Relaxed structures: Gd2AuBi4

In Gd2AuBi4, every Bi atom was replaced by As, Sn or Sb. Each began in the structure of Gd2AuBi4, and the atoms and the lattice relaxed within its symmetry.

Gd2AuSn4 (P-4m2), held on the lattice of Gd2AuBi4, spin-polarized, relaxed in PBEsol (VASP):
{"group": "P-4m2", "cell": {"a": 4.566, "c": 9.414}, "sites": [["Au", "1b", 0.5, 0.5, 0], ["Gd", "2g", 0, 0.5, 0.7808], ["Sn", "1c", 0.5, 0.5, 0.5], ["Sn", "1d", 0, 0, 0.5], ["Sn", "2g", 0, 0.5, 0.1792]]}
